Relaxed structures: Ag2Ga2SeSTe2

Biaxial strain was applied to Ag2Ga2SeSTe2 in the (001) plane. Positive strain is tensile. Indices refer to the conventional cell of the ordered crystal (C2). The atoms and the rest of the lattice relaxed, so that the only stress is the imposed one.

Ag2Ga2SeSTe2 (C2), relaxed in PBE0+SOC (our DFT code):
{"group": "C2", "cell": {"a": 12.807, "b": 6.295, "c": 6.02, "beta": 117.44}, "sites": [["Ag", "4c", 0.106, 0.741, 0.8382], ["Ga", "4c", 0.1159, 0.2563, 0.3708], ["S", "2b", 0, 0.4521, 0.5], ["Se", "2a", 0, 0.0416, 0], ["Te", "4c", 0.2487, 0.5059, 0.2625]]}

Ag2Ga2SeSTe2 (C2), relaxed in LDA (CP2K):
{"group": "C2", "cell": {"a": 12.632, "b": 6.153, "c": 5.826, "beta": 117.19}, "sites": [["Ag", "4c", 0.096, 0.2472, 0.9025], ["Ga", "4c", 0.1193, 0.7502, 0.3724], ["S", "2a", 0, 0.5588, 0], ["Se", "2b", 0, 0.9831, 0.5], ["Te", "4c", 0.24, 0.4817, 0.7413]]}

Ag2Ga2SeSTe2 (C2), -0.5% biaxial strain in the (001) plane, relaxed in HSE06 (our DFT code):
{"group": "C2", "cell": {"a": 12.749, "b": 6.267, "c": 6.054, "beta": 117.35}, "sites": [["Ag", "4c", 0.1066, 0.7395, 0.8404], ["Ga", "4c", 0.1156, 0.2563, 0.37], ["S", "2b", 0, 0.4536, 0.5], ["Se", "2a", 0, 0.0418, 0], ["Te", "4c", 0.2493, 0.5065, 0.2635]]}

Ag2Ga2SeSTe2 (C2), -0.5% biaxial strain in the (001) plane, relaxed in PBEsol (our DFT code):
{"group": "C2", "cell": {"a": 12.705, "b": 6.148, "c": 5.923, "beta": 117.35}, "sites": [["Ag", "4c", 0.1004, 0.7482, 0.8027], ["Ga", "4c", 0.118, 0.2509, 0.3661], ["S", "2b", 0, 0.447, 0.5], ["Se", "2a", 0, 0.0206, 0], ["Te", "4c", 0.2423, 0.5171, 0.2443]]}

Ag2Ga2SeSTe2 (C2), -0.5% biaxial strain in the (001) plane, relaxed in r2SCAN (our DFT code):
{"group": "C2", "cell": {"a": 12.696, "b": 6.272, "c": 6.009, "beta": 117.71}, "sites": [["Ag", "4c", 0.1011, 0.7459, 0.8103], ["Ga", "4c", 0.1172, 0.2522, 0.3675], ["S", "2b", 0, 0.4438, 0.5], ["Se", "2a", 0, 0.0322, 0], ["Te", "4c", 0.2436, 0.5139, 0.2529]]}

Ag2Ga2SeSTe2 (C2), -0.5% biaxial strain in the (001) plane, relaxed in LDA (CP2K):
{"group": "C2", "cell": {"a": 12.62, "b": 6.124, "c": 5.856, "beta": 117.58}, "sites": [["Ag", "4c", 0.0962, 0.7523, 0.7885], ["Ga", "4c", 0.1192, 0.2492, 0.3652], ["S", "2b", 0, 0.441, 0.5], ["Se", "2a", 0, 0.0159, 0], ["Te", "4c", 0.2397, 0.52, 0.2389]]}

Ag2Ga2SeSTe2 (C2), +0.5% biaxial strain in the (001) plane, relaxed in HSE06 (our DFT code):
{"group": "C2", "cell": {"a": 12.876, "b": 6.33, "c": 5.999, "beta": 117.51}, "sites": [["Ag", "4c", 0.1063, 0.742, 0.8378], ["Ga", "4c", 0.1161, 0.2563, 0.3715], ["S", "2b", 0, 0.4513, 0.5], ["Se", "2a", 0, 0.0417, 0], ["Te", "4c", 0.2484, 0.5052, 0.262]]}

Ag2Ga2SeSTe2 (C2), +0.5% biaxial strain in the (001) plane, relaxed in PBEsol (our DFT code):
{"group": "C2", "cell": {"a": 12.773, "b": 6.21, "c": 5.861, "beta": 116.98}, "sites": [["Ag", "4c", 0.0996, 0.2499, 0.8967], ["Ga", "4c", 0.1184, 0.7482, 0.3685], ["S", "2a", 0, 0.5535, 0], ["Se", "2b", 0, 0.9782, 0.5], ["Te", "4c", 0.2423, 0.4861, 0.7415]]}

Ag2Ga2SeSTe2 (C2), +0.5% biaxial strain in the (001) plane, relaxed in r2SCAN (our DFT code):
{"group": "C2", "cell": {"a": 12.785, "b": 6.335, "c": 5.947, "beta": 117.51}, "sites": [["Ag", "4c", 0.1001, 0.2518, 0.8919], ["Ga", "4c", 0.1178, 0.7473, 0.366], ["S", "2a", 0, 0.5576, 0], ["Se", "2b", 0, 0.9671, 0.5], ["Te", "4c", 0.2433, 0.4885, 0.7352]]}

Ag2Ga2SeSTe2 (C2), +0.5% biaxial strain in the (001) plane, relaxed in LDA (CP2K):
{"group": "C2", "cell": {"a": 12.632, "b": 6.185, "c": 5.795, "beta": 116.67}, "sites": [["Ag", "4c", 0.0957, 0.2467, 0.9008], ["Ga", "4c", 0.1195, 0.7495, 0.3713], ["S", "2a", 0, 0.5584, 0], ["Se", "2b", 0, 0.9819, 0.5], ["Te", "4c", 0.2403, 0.4837, 0.7422]]}

Ag2Ga2SeSTe2 (C2), +1% biaxial strain in the (001) plane, relaxed in HSE06 (our DFT code):
{"group": "C2", "cell": {"a": 12.922, "b": 6.362, "c": 5.971, "beta": 117.42}, "sites": [["Ag", "4c", 0.1061, 0.2568, 0.8753], ["Ga", "4c", 0.1163, 0.7436, 0.3603], ["S", "2a", 0, 0.5498, 0], ["Se", "2b", 0, 0.9584, 0.5], ["Te", "4c", 0.248, 0.4955, 0.7347]]}

Ag2Ga2SeSTe2 (C2), +1% biaxial strain in the (001) plane, relaxed in PBEsol (our DFT code):
{"group": "C2", "cell": {"a": 12.773, "b": 6.241, "c": 5.83, "beta": 116.47}, "sites": [["Ag", "4c", 0.0992, 0.2491, 0.8955], ["Ga", "4c", 0.1186, 0.7477, 0.3677], ["S", "2a", 0, 0.5536, 0], ["Se", "2b", 0, 0.9773, 0.5], ["Te", "4c", 0.2424, 0.4877, 0.7422]]}

Ag2Ga2SeSTe2 (C2), +1% biaxial strain in the (001) plane, relaxed in r2SCAN (our DFT code):
{"group": "C2", "cell": {"a": 12.786, "b": 6.367, "c": 5.916, "beta": 117.01}, "sites": [["Ag", "4c", 0.0997, 0.2509, 0.8915], ["Ga", "4c", 0.118, 0.747, 0.3655], ["S", "2a", 0, 0.5581, 0], ["Se", "2b", 0, 0.9666, 0.5], ["Te", "4c", 0.2432, 0.4897, 0.7358]]}

Ag2Ga2SeSTe2 (C2), +1% biaxial strain in the (001) plane, relaxed in PBE0+SOC (our DFT code):
{"group": "C2", "cell": {"a": 12.916, "b": 6.355, "c": 5.966, "beta": 117.4}, "sites": [["Ag", "4c", 0.1057, 0.2566, 0.8751], ["Ga", "4c", 0.1163, 0.7437, 0.3604], ["S", "2a", 0, 0.5501, 0], ["Se", "2b", 0, 0.9586, 0.5], ["Te", "4c", 0.248, 0.4954, 0.7347]]}

Ag2Ga2SeSTe2 (C2), +1% biaxial strain in the (001) plane, relaxed in LDA (CP2K):
{"group": "C2", "cell": {"a": 12.634, "b": 6.216, "c": 5.764, "beta": 116.16}, "sites": [["Ag", "4c", 0.0954, 0.246, 0.8997], ["Ga", "4c", 0.1197, 0.749, 0.3704], ["S", "2a", 0, 0.5583, 0], ["Se", "2b", 0, 0.981, 0.5], ["Te", "4c", 0.2404, 0.4855, 0.7431]]}

Ag2Ga2SeSTe2 (C2), +1% biaxial strain in the (001) plane, other dimensions held, relaxed in HSE06 (our DFT code):
{"group": "C2", "cell": {"a": 12.941, "b": 6.362, "c": 6.039, "beta": 117.66}, "sites": [["Ag", "4c", 0.1078, 0.7419, 0.8407], ["Ga", "4c", 0.1156, 0.2566, 0.3715], ["S", "2b", 0, 0.4512, 0.5], ["Se", "2a", 0, 0.0428, 0], ["Te", "4c", 0.2487, 0.5044, 0.264]]}

Ag2Ga2SeSTe2 (C2), +1% biaxial strain in the (001) plane, other dimensions held, relaxed in PBEsol (our DFT code):
{"group": "C2", "cell": {"a": 12.821, "b": 6.241, "c": 5.904, "beta": 117.01}, "sites": [["Ag", "4c", 0.1018, 0.2521, 0.8892], ["Ga", "4c", 0.1176, 0.7464, 0.3652], ["S", "2a", 0, 0.5492, 0], ["Se", "2b", 0, 0.9743, 0.5], ["Te", "4c", 0.2442, 0.4898, 0.7411]]}

Ag2Ga2SeSTe2 (C2), +1% biaxial strain in the (001) plane, other dimensions held, relaxed in r2SCAN (our DFT code):
{"group": "C2", "cell": {"a": 12.834, "b": 6.367, "c": 5.991, "beta": 117.54}, "sites": [["Ag", "4c", 0.1023, 0.2535, 0.8867], ["Ga", "4c", 0.117, 0.746, 0.3635], ["S", "2a", 0, 0.5549, 0], ["Se", "2b", 0, 0.964, 0.5], ["Te", "4c", 0.2448, 0.4911, 0.7345]]}

Ag2Ga2SeSTe2 (C2), +1% biaxial strain in the (001) plane, other dimensions held, relaxed in LDA (CP2K):
{"group": "C2", "cell": {"a": 12.672, "b": 6.216, "c": 5.837, "beta": 116.66}, "sites": [["Ag", "4c", 0.097, 0.2478, 0.8967], ["Ga", "4c", 0.119, 0.7484, 0.369], ["S", "2a", 0, 0.5558, 0], ["Se", "2b", 0, 0.9794, 0.5], ["Te", "4c", 0.2413, 0.4862, 0.7416]]}
